Relaxed structures: MgMoN2

In MgMoN2, one N atom in 16 was replaced by F, Cl or Br. All runs used one cell of 32 atoms, in which the atoms and the lattice relaxed.

MgMoN2 (P63/mmc), relaxed in r2SCAN+D3(BJ)-ATM:
{"group": "P6_3/mmc", "cell": {"a": 2.903, "c": 10.499}, "sites": [["Mg", "2a", 0, 0, 0], ["Mo", "2c", "1/3", "2/3", 0.25], ["N", "4f", "1/3", "2/3", 0.6273]]}

F substituting for N in MgMoN2 (P63/mmc), 1 in 16, relaxed in r2SCAN:
{"group": "P3m1", "cell": {"a": 5.824, "c": 10.67}, "sites": [["F", "1a", 0, 0, 0.5651], ["Mg", "1b", "1/3", "2/3", 0.0033], ["Mg", "1b", "1/3", "2/3", 0.5046], ["Mg", "3d", 0.3326, 0.1663, 0.0026], ["Mg", "3d", 0.3464, 0.1732, 0.4945], ["Mo", "1a", 0, 0, 0.2505], ["Mo", "1c", "2/3", "1/3", 0.7526], ["Mo", "3d", 0.0015, 0.5008, 0.2497], ["Mo", "3d", 0.1681, 0.3362, 0.7588], ["N", "1a", 0, 0, 0.8783], ["N", "1c", "2/3", "1/3", 0.1294], ["N", "1c", "2/3", "1/3", 0.3712], ["N", "3d", 0.0005, 0.5003, 0.8774], ["N", "3d", 0.1669, 0.3337, 0.1291], ["N", "3d", 0.1687, 0.3373, 0.3708], ["N", "3d", 0.5004, 0.0009, 0.6321]]}

F substituting for N in MgMoN2 (P63/mmc), 1 in 16, relaxed in PBEsol:
{"group": "P3m1", "cell": {"a": 5.804, "c": 10.645}, "sites": [["F", "1a", 0, 0, 0.5667], ["Mg", "1b", "1/3", "2/3", 0.0033], ["Mg", "1b", "1/3", "2/3", 0.5044], ["Mg", "3d", 0.3323, 0.1662, 0.0024], ["Mg", "3d", 0.3469, 0.1734, 0.4948], ["Mo", "1a", 0, 0, 0.2506], ["Mo", "1c", "2/3", "1/3", 0.7528], ["Mo", "3d", 0.0014, 0.5007, 0.2497], ["Mo", "3d", 0.1683, 0.3367, 0.7585], ["N", "1a", 0, 0, 0.8767], ["N", "1c", "2/3", "1/3", 0.1299], ["N", "1c", "2/3", "1/3", 0.3703], ["N", "3d", 0.0007, 0.5004, 0.8768], ["N", "3d", 0.1667, 0.3335, 0.1297], ["N", "3d", 0.1686, 0.3371, 0.3703], ["N", "3d", 0.5004, 0.0008, 0.633]]}

F substituting for N in MgMoN2 (P63/mmc), 1 in 16, relaxed in r2SCAN+D3(BJ)-ATM:
{"group": "P3m1", "cell": {"a": 5.812, "c": 10.64}, "sites": [["F", "1a", 0, 0, 0.5656], ["Mg", "1b", "1/3", "2/3", 0.0032], ["Mg", "1b", "1/3", "2/3", 0.5045], ["Mg", "3d", 0.3326, 0.1663, 0.0026], ["Mg", "3d", 0.3464, 0.1732, 0.4946], ["Mo", "1a", 0, 0, 0.2505], ["Mo", "1c", "2/3", "1/3", 0.7526], ["Mo", "3d", 0.0015, 0.5007, 0.2497], ["Mo", "3d", 0.168, 0.336, 0.7586], ["N", "1a", 0, 0, 0.8785], ["N", "1c", "2/3", "1/3", 0.1291], ["N", "1c", "2/3", "1/3", 0.3714], ["N", "3d", 0.0005, 0.5003, 0.8776], ["N", "3d", 0.1669, 0.3337, 0.1289], ["N", "3d", 0.1686, 0.3372, 0.3711], ["N", "3d", 0.5004, 0.0009, 0.6318]]}

F substituting for N in MgMoN2 (P63/mmc), 1 in 16, relaxed in HSE06:
{"group": "P3m1", "cell": {"a": 5.789, "c": 10.642}, "sites": [["F", "1a", 0, 0, 0.5645], ["Mg", "1b", "1/3", "2/3", 0.0033], ["Mg", "1b", "1/3", "2/3", 0.5046], ["Mg", "3d", 0.3325, 0.1663, 0.0026], ["Mg", "3d", 0.3469, 0.1734, 0.4944], ["Mo", "1a", 0, 0, 0.2505], ["Mo", "1c", "2/3", "1/3", 0.7531], ["Mo", "3d", 0.0015, 0.5008, 0.2496], ["Mo", "3d", 0.1681, 0.3363, 0.7588], ["N", "1a", 0, 0, 0.8773], ["N", "1c", "2/3", "1/3", 0.1304], ["N", "1c", "2/3", "1/3", 0.3702], ["N", "3d", 0.0009, 0.5004, 0.8767], ["N", "3d", 0.1669, 0.3337, 0.1301], ["N", "3d", 0.1687, 0.3374, 0.3697], ["N", "3d", 0.5003, 0.0006, 0.6335]]}

Cl substituting for N in MgMoN2 (P63/mmc), 1 in 16, relaxed in r2SCAN:
{"group": "P3m1", "cell": {"a": 5.881, "c": 10.74}, "sites": [["Cl", "1a", 0, 0, 0.6063], ["Mg", "1b", "1/3", "2/3", 0.0027], ["Mg", "1b", "1/3", "2/3", 0.5066], ["Mg", "3d", 0.3328, 0.1664, 0.0013], ["Mg", "3d", 0.3597, 0.1798, 0.4847], ["Mo", "1a", 0, 0, 0.2486], ["Mo", "1c", "2/3", "1/3", 0.754], ["Mo", "3d", 0.0026, 0.5013, 0.247], ["Mo", "3d", 0.1741, 0.3481, 0.7618], ["N", "1a", 0, 0, 0.8758], ["N", "1c", "2/3", "1/3", 0.1279], ["N", "1c", "2/3", "1/3", 0.365], ["N", "3d", 0.0002, 0.5001, 0.6327], ["N", "3d", 0.1667, 0.3333, 0.128], ["N", "3d", 0.1679, 0.3357, 0.3693], ["N", "3d", 0.5016, 0.0033, 0.8795]]}

Cl substituting for N in MgMoN2 (P63/mmc), 1 in 16, relaxed in PBEsol:
{"group": "P3m1", "cell": {"a": 5.852, "c": 10.737}, "sites": [["Cl", "1a", 0, 0, 0.6078], ["Mg", "1b", "1/3", "2/3", 0.0027], ["Mg", "1b", "1/3", "2/3", 0.5067], ["Mg", "3d", 0.3328, 0.1664, 0.0015], ["Mg", "3d", 0.3594, 0.1797, 0.4843], ["Mo", "1a", 0, 0, 0.2485], ["Mo", "1c", "2/3", "1/3", 0.7545], ["Mo", "3d", 0.0024, 0.5012, 0.2467], ["Mo", "3d", 0.1736, 0.3472, 0.7619], ["N", "1a", 0, 0, 0.8751], ["N", "1c", "2/3", "1/3", 0.1282], ["N", "1c", "2/3", "1/3", 0.3635], ["N", "3d", 0.0003, 0.5002, 0.634], ["N", "3d", 0.1665, 0.3331, 0.1285], ["N", "3d", 0.1679, 0.3358, 0.3684], ["N", "3d", 0.5017, 0.0033, 0.879]]}

Cl substituting for N in MgMoN2 (P63/mmc), 1 in 16, relaxed in r2SCAN+D3(BJ)-ATM:
{"group": "P3m1", "cell": {"a": 5.868, "c": 10.708}, "sites": [["Cl", "1a", 0, 0, 0.6062], ["Mg", "1b", "1/3", "2/3", 0.0026], ["Mg", "1b", "1/3", "2/3", 0.5064], ["Mg", "3d", 0.3328, 0.1664, 0.0013], ["Mg", "3d", 0.3599, 0.18, 0.485], ["Mo", "1a", 0, 0, 0.2487], ["Mo", "1c", "2/3", "1/3", 0.7539], ["Mo", "3d", 0.0026, 0.5013, 0.247], ["Mo", "3d", 0.174, 0.348, 0.7617], ["N", "1a", 0, 0, 0.876], ["N", "1c", "2/3", "1/3", 0.1276], ["N", "1c", "2/3", "1/3", 0.3651], ["N", "3d", 0.0001, 0.5001, 0.6323], ["N", "3d", 0.1666, 0.3333, 0.1278], ["N", "3d", 0.1679, 0.3357, 0.3697], ["N", "3d", 0.5017, 0.0034, 0.8797]]}

Cl substituting for N in MgMoN2 (P63/mmc), 1 in 16, relaxed in HSE06:
{"group": "P3m1", "cell": {"a": 5.853, "c": 10.674}, "sites": [["Cl", "1a", 0, 0, 0.6057], ["Mg", "1b", "1/3", "2/3", 0.0022], ["Mg", "1b", "1/3", "2/3", 0.507], ["Mg", "3d", 0.3326, 0.1663, 0.001], ["Mg", "3d", 0.3604, 0.1802, 0.4851], ["Mo", "1a", 0, 0, 0.2491], ["Mo", "1c", "2/3", "1/3", 0.7534], ["Mo", "3d", 0.0024, 0.5012, 0.2471], ["Mo", "3d", 0.1741, 0.3481, 0.7618], ["N", "1a", 0, 0, 0.8751], ["N", "1c", "2/3", "1/3", 0.1289], ["N", "1c", "2/3", "1/3", 0.3641], ["N", "3d", 0.0005, 0.5003, 0.6339], ["N", "3d", 0.1667, 0.3334, 0.1294], ["N", "3d", 0.168, 0.3361, 0.3685], ["N", "3d", 0.5019, 0.0039, 0.8781]]}

Br substituting for N in MgMoN2 (P63/mmc), 1 in 16, relaxed in r2SCAN:
{"group": "P3m1", "cell": {"a": 5.901, "c": 10.85}, "sites": [["Br", "1a", 0, 0, 0.6074], ["Mg", "1b", "1/3", "2/3", 0.0038], ["Mg", "1b", "1/3", "2/3", 0.5105], ["Mg", "3d", 0.3328, 0.1664, 0.0017], ["Mg", "3d", 0.363, 0.1815, 0.4776], ["Mo", "1a", 0, 0, 0.247], ["Mo", "1c", "2/3", "1/3", 0.7559], ["Mo", "3d", 0.0035, 0.5017, 0.245], ["Mo", "3d", 0.1756, 0.3512, 0.7658], ["N", "1a", 0, 0, 0.8782], ["N", "1c", "2/3", "1/3", 0.1274], ["N", "1c", "2/3", "1/3", 0.3611], ["N", "3d", 0.0009, 0.5005, 0.6364], ["N", "3d", 0.1667, 0.3334, 0.1277], ["N", "3d", 0.1684, 0.3369, 0.3668], ["N", "3d", 0.5019, 0.0038, 0.8819]]}

Br substituting for N in MgMoN2 (P63/mmc), 1 in 16, relaxed in PBEsol:
{"group": "P3m1", "cell": {"a": 5.869, "c": 10.866}, "sites": [["Br", "1a", 0, 0, 0.6087], ["Mg", "1b", "1/3", "2/3", 0.0036], ["Mg", "1b", "1/3", "2/3", 0.5117], ["Mg", "3d", 0.3327, 0.1664, 0.0018], ["Mg", "3d", 0.3624, 0.1812, 0.4765], ["Mo", "1a", 0, 0, 0.2465], ["Mo", "1c", "2/3", "1/3", 0.7569], ["Mo", "3d", 0.0032, 0.5016, 0.2444], ["Mo", "3d", 0.1751, 0.3502, 0.7663], ["N", "1a", 0, 0, 0.8776], ["N", "1c", "2/3", "1/3", 0.1276], ["N", "1c", "2/3", "1/3", 0.359], ["N", "3d", 0.0014, 0.5007, 0.6387], ["N", "3d", 0.1666, 0.3332, 0.128], ["N", "3d", 0.1686, 0.3371, 0.3653], ["N", "3d", 0.502, 0.004, 0.8817]]}

Br substituting for N in MgMoN2 (P63/mmc), 1 in 16, relaxed in r2SCAN+D3(BJ)-ATM:
{"group": "P3m1", "cell": {"a": 5.888, "c": 10.813}, "sites": [["Br", "1a", 0, 0, 0.6072], ["Mg", "1b", "1/3", "2/3", 0.0037], ["Mg", "1b", "1/3", "2/3", 0.5099], ["Mg", "3d", 0.3327, 0.1664, 0.0018], ["Mg", "3d", 0.3635, 0.1818, 0.4781], ["Mo", "1a", 0, 0, 0.2472], ["Mo", "1c", "2/3", "1/3", 0.7557], ["Mo", "3d", 0.0035, 0.5017, 0.2451], ["Mo", "3d", 0.1755, 0.3511, 0.7657], ["N", "1a", 0, 0, 0.8784], ["N", "1c", "2/3", "1/3", 0.1272], ["N", "1c", "2/3", "1/3", 0.3613], ["N", "3d", 0.0006, 0.5003, 0.6358], ["N", "3d", 0.1667, 0.3334, 0.1275], ["N", "3d", 0.1685, 0.3369, 0.3672], ["N", "3d", 0.502, 0.004, 0.882]]}

Br substituting for N in MgMoN2 (P63/mmc), 1 in 16, relaxed in HSE06:
{"group": "P3m1", "cell": {"a": 5.864, "c": 10.819}, "sites": [["Br", "1a", 0, 0, 0.608], ["Mg", "1b", "1/3", "2/3", 0.0037], ["Mg", "1b", "1/3", "2/3", 0.5112], ["Mg", "3d", 0.3326, 0.1663, 0.0018], ["Mg", "3d", 0.3627, 0.1813, 0.4769], ["Mo", "1a", 0, 0, 0.247], ["Mo", "1c", "2/3", "1/3", 0.7562], ["Mo", "3d", 0.0033, 0.5016, 0.2449], ["Mo", "3d", 0.1754, 0.3509, 0.7659], ["N", "1a", 0, 0, 0.8776], ["N", "1c", "2/3", "1/3", 0.1284], ["N", "1c", "2/3", "1/3", 0.3598], ["N", "3d", 0.0013, 0.5006, 0.6381], ["N", "3d", 0.1667, 0.3334, 0.1288], ["N", "3d", 0.1685, 0.337, 0.3653], ["N", "3d", 0.5021, 0.0043, 0.881]]}
